Relaxed structures: Au3Cu

Films of Au3Cu with (110) faces were cut to different thicknesses. Each has the bulk's composition, and bare surfaces. Indices refer to the conventional cell of the ordered crystal (Pmmm). On the cubic axes of the simpler crystal in which Cu and Au aren't told apart, (110) is of the type {100}. The in-plane lattice was held at the bulk's, and all atoms relaxed.

Au3Cu (Pmmm), relaxed in r2SCAN (VASP):
{"group": "Pmmm", "cell": {"a": 2.861, "b": 2.927, "c": 7.674}, "sites": [["Au", "1c", 0, 0, 0.5], ["Au", "2t", 0.5, 0.5, 0.2247], ["Cu", "1a", 0, 0, 0]]}

Au3Cu (Pmmm), relaxed in PBEsol (GPAW):
{"group": "Pmmm", "cell": {"a": 2.858, "b": 2.912, "c": 7.618}, "sites": [["Au", "1c", 0, 0, 0.5], ["Au", "2t", 0.5, 0.5, 0.2259], ["Cu", "1a", 0, 0, 0]]}

The (110) surface of Au3Cu (Pmmm), 4.1 Å film, relaxed in r2SCAN (VASP):
8
Lattice="4.0941 0 0 0 7.6711 0 0 0 15.0292" pbc="T T F"
Au 0.068 1.764 6.471
Au 2.115 3.836 6.502
Au 0.068 5.907 6.471
Cu 2.115 0 6.639
Cu 0.068 0 8.39
Au 0.068 3.836 8.527
Au 2.115 1.764 8.559
Au 2.115 5.907 8.559

The (110) surface of Au3Cu (Pmmm), 4.1 Å film, relaxed in PBEsol (GPAW):
8
Lattice="4.0796 0 0 0 7.62 0 0 0 15.0292" pbc="T T F"
Au 0.068 1.763 6.481
Au 2.107 3.81 6.504
Au 0.068 5.857 6.481
Cu 2.107 0 6.632
Cu 0.068 0 8.397
Au 2.107 1.763 8.548
Au 0.068 3.81 8.526
Au 2.107 5.857 8.548

The (110) surface of Au3Cu (Pmmm), 6.1 Å film, relaxed in r2SCAN (VASP):
12
Lattice="4.0941 0 0 0 7.6711 0 0 0 17.0585" pbc="T T F"
Au 0.091 1.712 6.494
Au 2.138 3.836 6.499
Au 0.091 5.959 6.494
Cu 2.138 0 6.6
Cu 0.091 0 8.529
Au 2.138 1.772 8.529
Au 0.091 3.836 8.529
Au 2.138 5.9 8.529
Cu 2.138 0 10.459
Au 0.091 1.712 10.565
Au 2.138 3.836 10.559
Au 0.091 5.959 10.565

The (110) surface of Au3Cu (Pmmm), 6.1 Å film, relaxed in PBEsol (GPAW):
12
Lattice="4.0796 0 0 0 7.62 0 0 0 17.0585" pbc="T T F"
Au 0.09 1.717 6.504
Au 2.13 3.81 6.498
Au 0.09 5.903 6.504
Cu 2.13 0 6.6
Cu 0.09 0 8.529
Au 2.13 1.767 8.529
Au 0.09 3.81 8.529
Au 2.13 5.853 8.529
Cu 2.13 0 10.458
Au 0.09 1.717 10.555
Au 2.13 3.81 10.561
Au 0.09 5.903 10.555

The (110) surface of Au3Cu (Pmmm), 8.1 Å film, relaxed in r2SCAN (VASP):
16
Lattice="4.0941 0 0 0 7.6711 0 0 0 19.0877" pbc="T T F"
Au 0.113 1.724 6.482
Au 2.16 3.836 6.481
Au 0.113 5.947 6.482
Cu 2.16 0 6.576
Cu 0.113 0 8.492
Au 2.16 1.741 8.531
Au 0.113 3.836 8.507
Au 2.16 5.93 8.531
Cu 2.16 0 10.596
Au 0.113 1.741 10.556
Au 2.16 3.836 10.581
Au 0.113 5.93 10.556
Cu 0.113 0 12.511
Au 2.16 1.724 12.605
Au 0.113 3.836 12.607
Au 2.16 5.947 12.605

The (110) surface of Au3Cu (Pmmm), 8.1 Å film, relaxed in PBEsol (GPAW):
16
Lattice="4.0796 0 0 0 7.62 0 0 0 19.0877" pbc="T T F"
Au 0.113 1.723 6.493
Au 2.153 3.81 6.487
Au 0.113 5.897 6.493
Cu 2.153 0 6.572
Cu 0.113 0 8.504
Au 2.153 1.738 8.531
Au 0.113 3.81 8.511
Au 2.153 5.882 8.531
Cu 2.153 0 10.584
Au 0.113 1.738 10.557
Au 2.153 3.81 10.577
Au 0.113 5.882 10.557
Cu 0.113 0 12.515
Au 2.153 1.723 12.594
Au 0.113 3.81 12.6
Au 2.153 5.897 12.594
